Relaxed structures: SiO2

The outermost plane of O on both faces of a (001) film of SiO2 was replaced by S or Se. The film has 15 atoms in its cell. They relaxed, at the in-plane lattice that an earlier step gave it.

A (001) film of SiO2, about 9 Å thick, relaxed in PBEsol (VASP):
15
Lattice="5.014 0 0 0 5.014 0 0 0 21.0774" pbc="T T F"
O 3.639 0.743 6.585
Si 3.982 4.481 7.345
O 0.434 3.837 7.551
O 2.98 3.618 8.273
Si 1.441 3.466 8.77
O 1.246 1.946 9.282
O 1.153 4.448 10.036
Si 0.965 0.965 10.539
O 4.448 1.153 11.042
O 1.946 1.246 11.796
Si 3.466 1.441 12.308
O 3.618 2.98 12.804
O 3.837 0.434 13.527
Si 4.481 3.982 13.732
O 0.743 3.639 14.492

A (001) film of SiO2, about 9 Å thick, with Se for the outermost O, relaxed in PBEsol (VASP):
15
Lattice="5.014 0 0 0 5.014 0 0 0 20.8743" pbc="T T F"
Se 3.469 0.733 5.616
Si 3.982 4.347 7.061
O 0.455 3.837 7.45
O 3.007 3.666 8.173
Si 1.468 3.498 8.672
O 1.284 1.972 9.179
O 1.188 4.479 9.936
Si 0.994 0.994 10.437
O 4.479 1.188 10.939
O 1.972 1.284 11.695
Si 3.498 1.468 12.202
O 3.666 3.007 12.702
O 3.837 0.455 13.424
Si 4.347 3.982 13.813
Se 0.733 3.469 15.258
